Crystal record: CrVSe4 (Imma)

The starting structure is that of CrS2 (R-3m), with half of the Cr replaced by V and S replaced by Se in one ordered arrangement.

Method
We optimised the atoms and lattice with plane-wave PBE in our DFT code, keeping the symmetry. We then ran the hybrid HSE06 (our DFT code) and r2SCAN (our DFT code) on the result. For comparison we relaxed it with the machine-learned potential MACE-MPA-0.

Computing times, on virtual CPUs of a shared Intel Xeon (Granite Rapids) server
Method | k-points | One run
PBE (our DFT code) | 5×5×5 | 77 s on 6 CPUs
r2SCAN (our DFT code) | 5×5×5 | 4.3 min on 2 CPUs
HSE06 (our DFT code) | 3×3×3 | 11 min on 4 CPUs
MACE-MPA-0 | n/a | under 1 s on 1 CPU
One run is the wall time to compute the 12-atom cell from scratch, at fixed geometry with those k-points, plus any analysis of its bands, orbitals and charges, which differs between methods.

A machine-learned potential finds that this structure, once disturbed, distorts and gains at least 16 meV per atom. The density of states is a broadened average over interpolated bands, and can be 20% or more from the value at the Fermi level itself. Bulk CrVSe4 was computed with parallel spins. At its relaxed geometry under PBE, the lower of two antiparallel starts ends within 15 meV per magnetic atom, so the true order is left open.

Structure
Orthorhombic, Imma (No. 74), with a = 6.876 Å, b = 7.334 Å, c = 10.009 Å
V 4c (1/4, 1/4, 1/4)
Cr 4b (0, 0, 1/2)
Se 8i (0.251, 1/4, 0.0006), 8h (0, 0.002, 0.2493)

Properties
Property | Method and value
Formation energy (eV/atom) | PBE gives −0.528, MACE-MPA-0 gives −0.535
Spin moment per atom (μB) | PBE gives 0.54, HSE06 gives 0.60, r2SCAN gives 0.57
Volume per atom (Å³) | PBE gives 21.03, MACE-MPA-0 gives 21.27
Bulk modulus (GPa) | MACE-MPA-0 gives 36
Density of states within 0.4 eV of E_F (states/eV per atom) | PBE gives 0.68, r2SCAN gives 0.58

It has no band gap in PBE, and the states at the Fermi level are mainly V d, Se p and Cr d. Local-orbital PBE in the program CP2K has no result, as it didn't converge within the allowed steps.

Stability
At 0 K, MACE-MPA-0 finds it unstable, with imaginary vibration at the zone centre (down to 55i cm⁻¹).